Relaxed structures from a DFT study of Mg on In's site in InAs (F-43m)

They can include metastable forms, forms that only their symmetry keeps from distorting, and reference structures, such as a clean host or a free molecule. Many lattices were held, and may come from another functional.

A supercell with the defect (32 As, 31 In and 1 Mg atoms, charge -1), relaxed in r2SCAN:
64
Lattice="0 12.2627 0 -12.2627 0 0 0 0 12.2627" pbc="T T T"
In -6.132 -0.001 0.001
Mg -0.001 0 0.001
In -9.217 3.046 0.034
In -6.132 6.13 0.001
In -0.001 6.131 0.001
In -3.047 9.216 0.034
As -10.762 1.502 1.499
As -4.586 1.532 1.53
As -7.662 4.601 1.532
As -1.53 4.588 1.53
As -10.731 7.677 1.53
As -4.599 7.664 1.531
As -7.675 10.733 1.53
As -1.5 10.764 1.499
In -9.218 0.032 3.046
In -12.23 3.046 3.047
In -0.034 9.216 3.046
In -3.047 12.229 3.047
In -6.128 3.059 3.061
In -9.204 6.135 3.06
In -3.06 6.127 3.061
In -6.136 9.203 3.06
As -7.662 1.532 4.599
As -1.53 1.532 4.586
As -10.73 4.601 4.599
As -4.596 4.598 4.596
As -7.665 7.667 4.596
As -1.531 7.664 4.599
As -10.731 10.733 4.586
As -4.599 10.732 4.599
In -0.001 -0.001 6.132
In -9.204 3.059 6.136
In -3.06 3.059 6.128
In -6.132 6.13 6.132
In -0.001 6.13 6.132
In -9.204 9.202 6.128
In -3.06 9.202 6.136
In -6.132 12.261 6.132
As -10.731 1.532 7.675
As -4.599 1.532 7.662
As -7.665 4.598 7.665
As -1.531 4.601 7.662
As -10.73 7.663 7.662
As -4.596 7.667 7.665
As -7.662 10.732 7.662
As -1.53 10.733 7.675
In -3.047 0.032 9.217
In -0.034 3.046 9.217
In -6.136 3.059 9.204
In -9.204 6.127 9.204
In -3.061 6.135 9.204
In -12.23 9.215 9.217
In -6.128 9.202 9.204
In -9.218 12.229 9.218
As -7.675 1.532 10.731
As -10.731 4.588 10.731
As -4.599 4.601 10.73
As -7.662 7.663 10.73
As -1.53 7.677 10.731
As -4.586 10.733 10.731
As -1.499 1.501 10.762
As -10.762 10.763 10.762
In -3.047 3.046 12.23
In -9.217 9.215 12.23

A supercell with the defect (108 As, 107 In and 1 Mg atoms, charge -1), relaxed in r2SCAN:
216
Lattice="0 18.3941 0 -18.3941 0 0 0 0 18.3941" pbc="T T T"
In -12.277 0 0
In -6.116 0.001 -0.001
In -15.35 3.044 0.038
In -9.197 3.063 0
In -12.263 6.131 0.002
In -6.132 6.132 -0.001
In 0 6.117 0
In -15.331 9.197 0
In -9.197 9.198 0.001
In -3.063 9.197 0
In -12.262 12.262 -0.001
In -6.13 12.265 0
In 0 12.278 0
In -9.197 15.332 0
In -3.042 15.352 0.034
As -16.894 1.5 1.504
As -10.734 1.531 1.532
As -4.583 1.532 1.531
As -13.793 4.6 1.531
As -7.663 4.596 1.534
As -1.531 4.582 1.531
As -16.863 7.66 1.532
As -10.729 7.665 1.534
As -4.596 7.662 1.534
As -13.798 10.731 1.534
As -7.664 10.73 1.533
As -1.531 10.733 1.531
As -16.863 13.811 1.531
As -10.732 13.798 1.534
As -4.599 13.795 1.528
As -13.812 16.863 1.531
As -7.661 16.863 1.531
As -1.497 16.897 1.497
In -15.348 0.036 3.046
In -18.358 3.046 3.046
In -0.034 15.352 3.042
In -3.042 18.36 3.042
In -9.197 0 3.062
In -12.267 3.066 3.066
In -6.12 3.056 3.056
In -15.328 6.127 3.066
In -9.196 6.129 3.065
In -3.056 6.12 3.056
In -12.265 9.199 3.065
In -6.128 9.197 3.064
In 0 9.197 3.062
In -15.337 12.274 3.056
In -9.197 12.266 3.064
In -3.064 12.269 3.064
In -12.274 15.338 3.056
In -6.125 15.33 3.064
As -13.793 1.53 4.602
As -7.663 1.533 4.596
As -1.531 1.531 4.583
As -16.864 4.601 4.602
As -10.729 4.598 4.599
As -4.596 4.596 4.596
As -13.796 7.665 4.599
As -7.663 7.664 4.598
As -1.534 7.662 4.596
As -16.861 10.732 4.596
As -10.73 10.731 4.598
As -4.597 10.731 4.597
As -13.798 13.798 4.596
As -7.663 13.797 4.597
As -1.528 13.795 4.598
As -16.863 16.863 4.583
As -10.732 16.861 4.596
As -4.599 16.866 4.599
In -12.262 0.001 6.132
In -6.13 0 6.129
In 0.001 0 6.116
In -15.328 3.066 6.128
In -9.195 3.064 6.129
In -3.056 3.056 6.12
In -12.263 6.131 6.131
In -6.128 6.129 6.128
In 0.001 6.132 6.132
In -15.33 9.199 6.129
In -9.196 9.198 6.13
In -3.064 9.197 6.128
In -12.265 12.266 6.128
In -6.129 12.265 6.129
In 0 12.265 6.129
In -15.337 15.338 6.12
In -9.197 15.33 6.128
In -3.064 15.33 6.125
As -16.863 1.531 7.661
As -10.729 1.533 7.666
As -4.596 1.533 7.662
As -13.796 4.598 7.666
As -7.663 4.599 7.664
As -1.534 4.596 7.663
As -16.861 7.665 7.666
As -10.73 7.664 7.665
As -4.598 7.664 7.663
As -13.795 10.73 7.664
As -7.663 10.731 7.663
As -1.533 10.73 7.664
As -16.861 13.798 7.662
As -10.73 13.796 7.663
As -4.597 13.797 7.663
As -13.798 16.86 7.663
As -7.664 16.861 7.664
As -1.531 16.863 7.661
In -15.331 0 9.197
In -9.196 -0.001 9.196
In -3.062 0 9.197
In -12.265 3.064 9.199
In -6.129 3.064 9.195
In 0 3.063 9.197
In -15.33 6.129 9.199
In -9.197 6.13 9.198
In -3.065 6.129 9.196
In -12.264 9.197 9.198
In -6.13 9.198 9.196
In -0.001 9.198 9.196
In -15.329 12.265 9.195
In -9.196 12.264 9.196
In -3.064 12.266 9.197
In -12.265 15.329 9.196
In -6.128 15.33 9.197
In 0 15.332 9.197
As -13.799 1.533 10.733
As -7.666 1.533 10.729
As -1.532 1.531 10.734
As -16.861 4.595 10.733
As -10.732 4.598 10.732
As -4.599 4.598 10.729
As -13.796 7.662 10.732
As -7.665 7.664 10.73
As -1.534 7.665 10.729
As -16.861 10.728 10.729
As -10.73 10.73 10.73
As -4.598 10.731 10.73
As -13.796 13.795 10.73
As -7.663 13.796 10.73
As -1.534 13.798 10.732
As -16.863 16.862 10.734
As -10.729 16.86 10.729
As -4.596 16.861 10.732
In -12.263 -0.002 12.263
In -6.132 0.001 12.262
In 0 0 12.277
In -15.34 3.055 12.275
In -9.199 3.064 12.265
In -3.066 3.066 12.267
In -12.268 6.126 12.268
In -6.131 6.131 12.263
In -0.002 6.131 12.263
In -15.33 9.195 12.265
In -9.198 9.197 12.264
In -3.065 9.199 12.265
In -12.263 12.263 12.263
In -6.128 12.267 12.266
In 0.001 12.262 12.262
In -15.328 15.328 12.267
In -9.196 15.329 12.265
In -3.056 15.338 12.274
As -16.865 1.529 13.814
As -10.733 1.533 13.799
As -4.602 1.53 13.793
As -13.8 4.594 13.8
As -7.666 4.598 13.796
As -1.531 4.6 13.793
As -16.861 7.661 13.799
As -10.732 7.662 13.796
As -4.599 7.665 13.796
As -13.796 10.729 13.796
As -7.664 10.731 13.796
As -1.534 10.731 13.798
As -16.864 13.792 13.793
As -10.73 13.795 13.796
As -4.596 13.798 13.798
As -13.793 16.863 13.794
As -7.663 16.86 13.798
As -1.532 16.863 13.812
In -9.197 0 15.331
In -3.046 0.036 15.348
In -12.275 3.055 15.34
In -6.128 3.066 15.328
In -15.34 6.119 15.34
In -9.199 6.129 15.33
In -3.066 6.127 15.328
In -12.265 9.195 15.33
In -6.129 9.199 15.33
In 0 9.197 15.331
In -15.328 12.266 15.328
In -9.195 12.265 15.33
In -3.056 12.274 15.338
In -18.358 15.349 15.348
In -12.267 15.328 15.328
In -6.12 15.338 15.338
In -0.038 3.044 15.35
In -15.35 18.356 15.35
As -13.814 1.529 16.865
As -7.662 1.531 16.863
As -1.504 1.5 16.894
As -16.865 4.58 16.865
As -10.733 4.595 16.861
As -4.602 4.601 16.864
As -13.799 7.661 16.861
As -7.666 7.665 16.861
As -1.532 7.66 16.863
As -16.863 10.733 16.863
As -10.729 10.728 16.861
As -4.596 10.732 16.861
As -13.793 13.792 16.864
As -7.663 13.798 16.861
As -1.531 13.811 16.863
As -16.894 16.89 16.894
As -10.734 16.862 16.863
As -4.583 16.863 16.863
Mg -18.39 0.004 18.39
In -3.046 3.046 18.358
In -15.348 15.348 18.358

A supercell with the defect (32 As, 31 In and 1 Mg atoms, charge -1), relaxed in HSE06 with r2SCAN's correction to the forces for the k-mesh:
64
Lattice="0 12.2189 0 -12.2189 0 0 0 0 12.2189" pbc="T T T"
In -6.11 -0.001 0.001
In -9.182 3.036 0.031
In -6.111 6.108 0.001
In -0.001 6.109 0.001
In -3.039 9.18 0.033
Mg -0.003 12.217 0.003
As -10.717 1.502 1.499
As -4.571 1.526 1.525
As -7.635 4.584 1.526
As -1.525 4.573 1.525
As -10.692 7.648 1.524
As -4.584 7.635 1.526
As -7.647 10.694 1.525
As -1.503 10.717 1.502
In -9.183 0.032 3.036
In -12.187 3.037 3.037
In -6.106 3.048 3.05
In -9.171 6.113 3.05
In -3.049 6.106 3.05
In -6.114 9.17 3.05
In -0.032 9.182 3.037
In -3.038 12.187 3.038
As -7.634 1.526 4.583
As -1.525 1.526 4.571
As -10.692 4.585 4.583
As -4.58 4.581 4.58
As -7.638 7.639 4.58
As -1.525 7.636 4.583
As -10.693 10.694 4.571
As -4.584 10.693 4.584
In -6.111 -0.001 6.111
In -0.001 -0.001 6.11
In -9.17 3.049 6.113
In -3.05 3.048 6.107
In -6.11 6.109 6.11
In -0.001 6.108 6.11
In -9.171 9.169 6.107
In -3.049 9.169 6.113
As -10.692 1.527 7.646
As -4.583 1.526 7.634
As -7.637 4.581 7.637
As -1.526 4.584 7.635
As -10.692 7.636 7.634
As -4.58 7.639 7.637
As -7.635 10.693 7.635
As -1.525 10.694 7.647
In -3.036 0.031 9.183
In -6.113 3.049 9.17
In -0.031 3.037 9.182
In -9.17 6.106 9.17
In -3.05 6.113 9.17
In -12.187 9.182 9.183
In -6.106 9.169 9.17
In -9.183 12.188 9.183
As -7.646 1.527 10.692
As -1.499 1.502 10.717
As -10.692 4.573 10.693
As -4.583 4.585 10.692
As -7.634 7.635 10.692
As -1.525 7.648 10.693
As -10.717 10.72 10.718
As -4.571 10.694 10.693
In -3.037 3.036 12.187
In -9.182 9.182 12.187

A supercell with the defect (32 As, 31 In and 1 Mg atoms, charge -1), relaxed in PBEsol with r2SCAN's correction to the forces for the k-mesh:
64
Lattice="0 12.2452 0 -12.2452 0 0 0 0 12.2452" pbc="T T T"
In -6.12 0 0
Mg -0.002 -0.001 0.001
In -9.203 3.041 0.035
In -12.243 6.123 0
In -6.126 6.122 0.001
In -3.044 9.2 0.034
As -10.748 1.498 1.498
As -4.577 1.53 1.528
As -7.652 4.593 1.53
As -1.527 4.582 1.527
As -10.714 7.667 1.528
As -4.594 7.652 1.529
As -7.664 10.719 1.526
As -1.499 10.747 1.498
In -9.203 0.033 3.042
In -12.213 3.043 3.043
In -0.033 9.202 3.043
In -3.044 12.212 3.045
In -6.118 3.054 3.056
In -9.19 6.126 3.057
In -3.056 6.118 3.055
In -6.128 9.19 3.055
As -7.652 1.531 4.593
As -1.527 1.529 4.579
As -10.716 4.595 4.594
As -4.589 4.591 4.59
As -7.654 7.655 4.59
As -1.53 7.654 4.592
As -10.715 10.717 4.578
As -4.594 10.717 4.593
In -12.243 0.001 6.122
In -6.126 -0.001 6.124
In -9.191 3.055 6.128
In -3.056 3.053 6.12
In -6.121 6.123 6.123
In -0.004 6.122 6.123
In -9.191 9.188 6.12
In -3.056 9.191 6.127
As -10.715 1.529 7.666
As -4.594 1.529 7.651
As -7.653 4.592 7.654
As -1.53 4.593 7.652
As -10.717 7.651 7.651
As -4.588 7.656 7.654
As -7.652 10.715 7.652
As -1.526 10.719 7.663
In -3.043 0.033 9.202
In -0.034 3.042 9.203
In -6.128 3.054 9.191
In -9.191 6.117 9.19
In -3.056 6.126 9.192
In -12.213 9.202 9.202
In -6.119 9.19 9.191
In -9.203 12.21 9.204
As -7.665 1.528 10.717
As -1.499 1.499 10.747
As -10.716 4.579 10.717
As -4.594 4.595 10.716
As -7.652 7.652 10.714
As -1.527 7.666 10.716
As -10.748 10.747 10.747
As -4.577 10.717 10.716
In -3.043 3.044 12.212
In -9.202 9.203 12.212
